Relaxed structures: H2ZnSO5

Biaxial strain was applied to H2ZnSO5 in the (100) plane. Positive strain is tensile. The atoms and the rest of the lattice relaxed, so that the only stress is the imposed one.

H2ZnSO5 (P-1), relaxed in r2SCAN (VASP):
{"group": "P-1", "cell": {"a": 5.092, "b": 5.133, "c": 7.488, "alpha": 109.34, "beta": 107.29, "gamma": 90.83}, "sites": [["H", "2i", 0.045, 0.5397, 0.7067], ["H", "2i", 0.157, 0.5352, 0.1918], ["O", "2i", 0.1124, 0.3941, 0.2467], ["O", "2i", 0.285, 0.1782, 0.9164], ["O", "2i", 0.2859, 0.8128, 0.1587], ["O", "2i", 0.3135, 0.3297, 0.6522], ["O", "2i", 0.3232, 0.8438, 0.6143], ["S", "2i", 0.4064, 0.1301, 0.7559], ["Zn", "1a", 0, 0, 0], ["Zn", "1h", 0.5, 0.5, 0.5]]}

H2ZnSO5 (P-1), relaxed in PBEsol (VASP):
{"group": "P-1", "cell": {"a": 5.102, "b": 5.109, "c": 7.528, "alpha": 70.35, "beta": 72.09, "gamma": 89.64}, "sites": [["H", "2i", 0.0433, 0.5297, 0.2891], ["H", "2i", 0.1682, 0.5356, 0.8108], ["O", "2i", 0.1185, 0.3942, 0.7551], ["O", "2i", 0.2779, 0.1711, 0.0891], ["O", "2i", 0.2876, 0.8031, 0.8451], ["O", "2i", 0.3083, 0.3519, 0.3402], ["O", "2i", 0.3258, 0.8553, 0.3984], ["S", "2i", 0.4032, 0.1373, 0.2459], ["Zn", "1a", 0, 0, 0], ["Zn", "1h", 0.5, 0.5, 0.5]]}

H2ZnSO5 (P-1), relaxed in PBEsol+D3(BJ) (SIESTA):
{"group": "P-1", "cell": {"a": 4.998, "b": 5.095, "c": 7.366, "alpha": 70.19, "beta": 71.19, "gamma": 88.93}, "sites": [["H", "2i", 0.0568, 0.1737, 0.2927], ["H", "2i", 0.1605, 0.6522, 0.8069], ["O", "2i", 0.1095, 0.8557, 0.7533], ["O", "2i", 0.2711, 0.3621, 0.8298], ["O", "2i", 0.2999, 0.3126, 0.3467], ["O", "2i", 0.3023, 0.7693, 0.3906], ["O", "2i", 0.3097, 0.7402, 0.0622], ["S", "2i", 0.4058, 0.621, 0.2421], ["Zn", "1a", 0, 0, 0], ["Zn", "1f", 0.5, 0, 0.5]]}

H2ZnSO5 (P-1), -1.2% biaxial strain in the (100) plane, relaxed in r2SCAN (VASP):
{"group": "P-1", "cell": {"a": 5.071, "b": 5.135, "c": 7.398, "alpha": 107.33, "beta": 109.33, "gamma": 90.44}, "sites": [["H", "2i", 0.4628, 0.9567, 0.2944], ["H", "2i", 0.4656, 0.8419, 0.8091], ["O", "2i", 0.1506, 0.6778, 0.3913], ["O", "2i", 0.1786, 0.2848, 0.9182], ["O", "2i", 0.1898, 0.7102, 0.8422], ["O", "2i", 0.3425, 0.3132, 0.6562], ["O", "2i", 0.3928, 0.1122, 0.2466], ["S", "2i", 0.1348, 0.4056, 0.7565], ["Zn", "1a", 0, 0, 0], ["Zn", "1h", 0.5, 0.5, 0.5]]}

H2ZnSO5 (P-1), -1.2% biaxial strain in the (100) plane, relaxed in PBEsol (VASP):
{"group": "P-1", "cell": {"a": 5.048, "b": 5.145, "c": 7.438, "alpha": 72.16, "beta": 70.35, "gamma": 89.49}, "sites": [["H", "2i", 0.4643, 0.8316, 0.189], ["H", "2i", 0.4701, 0.9577, 0.7096], ["O", "2i", 0.1412, 0.6753, 0.5975], ["O", "2i", 0.1719, 0.2788, 0.087], ["O", "2i", 0.1989, 0.7092, 0.1544], ["O", "2i", 0.3615, 0.3086, 0.3372], ["O", "2i", 0.3926, 0.118, 0.755], ["S", "2i", 0.1409, 0.403, 0.2451], ["Zn", "1a", 0, 0, 0], ["Zn", "1h", 0.5, 0.5, 0.5]]}

H2ZnSO5 (P-1), -1.2% biaxial strain in the (100) plane, relaxed in PBEsol+D3(BJ) (SIESTA):
{"group": "P-1", "cell": {"a": 5.033, "b": 5.046, "c": 7.279, "alpha": 71.42, "beta": 70.2, "gamma": 89.11}, "sites": [["H", "2i", 0.1732, 0.0556, 0.2942], ["H", "2i", 0.348, 0.8389, 0.1931], ["O", "2i", 0.1428, 0.891, 0.247], ["O", "2i", 0.2379, 0.6999, 0.6049], ["O", "2i", 0.2579, 0.6901, 0.9401], ["O", "2i", 0.3063, 0.3011, 0.3435], ["O", "2i", 0.3626, 0.2755, 0.8295], ["S", "2i", 0.3811, 0.5947, 0.7585], ["Zn", "1a", 0, 0, 0], ["Zn", "1g", 0, 0.5, 0.5]]}

H2ZnSO5 (P-1), -2.4% biaxial strain in the (100) plane, relaxed in r2SCAN (VASP):
{"group": "P-1", "cell": {"a": 5.009, "b": 5.19, "c": 7.308, "alpha": 72.49, "beta": 70.67, "gamma": 89.86}, "sites": [["H", "2i", 0.4657, 0.9595, 0.705], ["H", "2i", 0.4662, 0.8398, 0.1897], ["O", "2i", 0.1429, 0.6774, 0.6007], ["O", "2i", 0.1762, 0.2823, 0.0823], ["O", "2i", 0.1935, 0.7052, 0.1554], ["O", "2i", 0.3581, 0.313, 0.3385], ["O", "2i", 0.392, 0.1134, 0.7535], ["S", "2i", 0.1402, 0.4044, 0.2433], ["Zn", "1a", 0, 0, 0], ["Zn", "1h", 0.5, 0.5, 0.5]]}

H2ZnSO5 (P-1), -2.4% biaxial strain in the (100) plane, relaxed in PBEsol (VASP):
{"group": "P-1", "cell": {"a": 4.986, "b": 5.194, "c": 7.348, "alpha": 72.18, "beta": 70.35, "gamma": 89.27}, "sites": [["H", "2i", 0.4639, 0.831, 0.1889], ["H", "2i", 0.4705, 0.9591, 0.7082], ["O", "2i", 0.1372, 0.6757, 0.5929], ["O", "2i", 0.1714, 0.2797, 0.0852], ["O", "2i", 0.2011, 0.7058, 0.1534], ["O", "2i", 0.3717, 0.3091, 0.3337], ["O", "2i", 0.3916, 0.1178, 0.7547], ["S", "2i", 0.1445, 0.403, 0.2443], ["Zn", "1a", 0, 0, 0], ["Zn", "1h", 0.5, 0.5, 0.5]]}

H2ZnSO5 (P-1), -2.4% biaxial strain in the (100) plane, relaxed in PBEsol+D3(BJ) (SIESTA):
{"group": "P-1", "cell": {"a": 4.972, "b": 5.107, "c": 7.191, "alpha": 71.72, "beta": 70.2, "gamma": 89.49}, "sites": [["H", "2i", 0.1735, 0.0535, 0.2954], ["H", "2i", 0.3477, 0.8374, 0.1929], ["O", "2i", 0.1412, 0.8903, 0.2478], ["O", "2i", 0.2517, 0.7001, 0.5974], ["O", "2i", 0.2548, 0.6921, 0.9407], ["O", "2i", 0.2975, 0.3034, 0.3377], ["O", "2i", 0.3632, 0.2806, 0.8315], ["S", "2i", 0.3848, 0.5951, 0.7591], ["Zn", "1a", 0, 0, 0], ["Zn", "1g", 0, 0.5, 0.5]]}

H2ZnSO5 (P-1), -3.6% biaxial strain in the (100) plane, relaxed in r2SCAN (VASP):
{"group": "P-1", "cell": {"a": 4.947, "b": 5.25, "c": 7.218, "alpha": 72.34, "beta": 70.67, "gamma": 89.32}, "sites": [["H", "2i", 0.4658, 0.838, 0.189], ["H", "2i", 0.4681, 0.9621, 0.7043], ["O", "2i", 0.1359, 0.6764, 0.5933], ["O", "2i", 0.1731, 0.28, 0.083], ["O", "2i", 0.1969, 0.7001, 0.1526], ["O", "2i", 0.3724, 0.3131, 0.3334], ["O", "2i", 0.3918, 0.1145, 0.7535], ["S", "2i", 0.1449, 0.4035, 0.243], ["Zn", "1a", 0, 0, 0], ["Zn", "1h", 0.5, 0.5, 0.5]]}

H2ZnSO5 (P-1), -3.6% biaxial strain in the (100) plane, relaxed in PBEsol (VASP):
{"group": "P-1", "cell": {"a": 4.925, "b": 5.25, "c": 7.258, "alpha": 72.11, "beta": 70.34, "gamma": 88.92}, "sites": [["H", "2i", 0.4631, 0.8299, 0.1886], ["H", "2i", 0.4714, 0.961, 0.7071], ["O", "2i", 0.1323, 0.6756, 0.5872], ["O", "2i", 0.1693, 0.2792, 0.0847], ["O", "2i", 0.2035, 0.7016, 0.1516], ["O", "2i", 0.3831, 0.3093, 0.3297], ["O", "2i", 0.3911, 0.1183, 0.7545], ["S", "2i", 0.1482, 0.4024, 0.2438], ["Zn", "1a", 0, 0, 0], ["Zn", "1h", 0.5, 0.5, 0.5]]}

H2ZnSO5 (P-1), -3.6% biaxial strain in the (100) plane, relaxed in PBEsol+D3(BJ) (SIESTA):
{"group": "P-1", "cell": {"a": 4.91, "b": 5.185, "c": 7.103, "alpha": 107.88, "beta": 109.79, "gamma": 90.24}, "sites": [["H", "2i", 0.1744, 0.0492, 0.7037], ["H", "2i", 0.3475, 0.8345, 0.8079], ["O", "2i", 0.1397, 0.887, 0.751], ["O", "2i", 0.2501, 0.6984, 0.0627], ["O", "2i", 0.2748, 0.6962, 0.4142], ["O", "2i", 0.2853, 0.3066, 0.6713], ["O", "2i", 0.3636, 0.2867, 0.1624], ["S", "2i", 0.3911, 0.5957, 0.2408], ["Zn", "1a", 0, 0, 0], ["Zn", "1g", 0, 0.5, 0.5]]}

H2ZnSO5 (P-1), -3.6% biaxial strain in the (100) plane, other dimensions held, relaxed in r2SCAN (VASP):
{"group": "P-1", "cell": {"a": 4.948, "b": 5.073, "c": 7.218, "alpha": 106.68, "beta": 109.33, "gamma": 90.87}, "sites": [["H", "2i", 0.4588, 0.9512, 0.3009], ["H", "2i", 0.463, 0.8459, 0.8053], ["O", "2i", 0.154, 0.6899, 0.3886], ["O", "2i", 0.1862, 0.7143, 0.8328], ["O", "2i", 0.1924, 0.3006, 0.9341], ["O", "2i", 0.3462, 0.3096, 0.6565], ["O", "2i", 0.3885, 0.1074, 0.2495], ["S", "2i", 0.1375, 0.407, 0.7596], ["Zn", "1a", 0, 0, 0], ["Zn", "1h", 0.5, 0.5, 0.5]]}

H2ZnSO5 (P-1), -3.6% biaxial strain in the (100) plane, other dimensions held, relaxed in PBEsol (VASP):
{"group": "P-1", "cell": {"a": 4.925, "b": 5.083, "c": 7.257, "alpha": 72.69, "beta": 70.35, "gamma": 89.66}, "sites": [["H", "2i", 0.4642, 0.8345, 0.1921], ["H", "2i", 0.466, 0.9529, 0.7036], ["O", "2i", 0.1398, 0.6884, 0.5958], ["O", "2i", 0.1838, 0.2922, 0.0728], ["O", "2i", 0.1965, 0.7128, 0.1625], ["O", "2i", 0.3732, 0.3076, 0.3336], ["O", "2i", 0.387, 0.1152, 0.7514], ["S", "2i", 0.1458, 0.4039, 0.2426], ["Zn", "1a", 0, 0, 0], ["Zn", "1h", 0.5, 0.5, 0.5]]}

H2ZnSO5 (P-1), -3.6% biaxial strain in the (100) plane, other dimensions held, relaxed in PBEsol+D3(BJ) (SIESTA):
{"group": "P-1", "cell": {"a": 4.911, "b": 4.98, "c": 7.102, "alpha": 71.79, "beta": 70.2, "gamma": 88.98}, "sites": [["H", "2i", 0.1675, 0.0602, 0.2994], ["H", "2i", 0.351, 0.8423, 0.1953], ["O", "2i", 0.1403, 0.8952, 0.248], ["O", "2i", 0.2236, 0.7141, 0.6105], ["O", "2i", 0.2589, 0.6764, 0.954], ["O", "2i", 0.3063, 0.2955, 0.3488], ["O", "2i", 0.3633, 0.275, 0.8167], ["S", "2i", 0.3775, 0.5954, 0.7602], ["Zn", "1a", 0, 0, 0], ["Zn", "1g", 0, 0.5, 0.5]]}
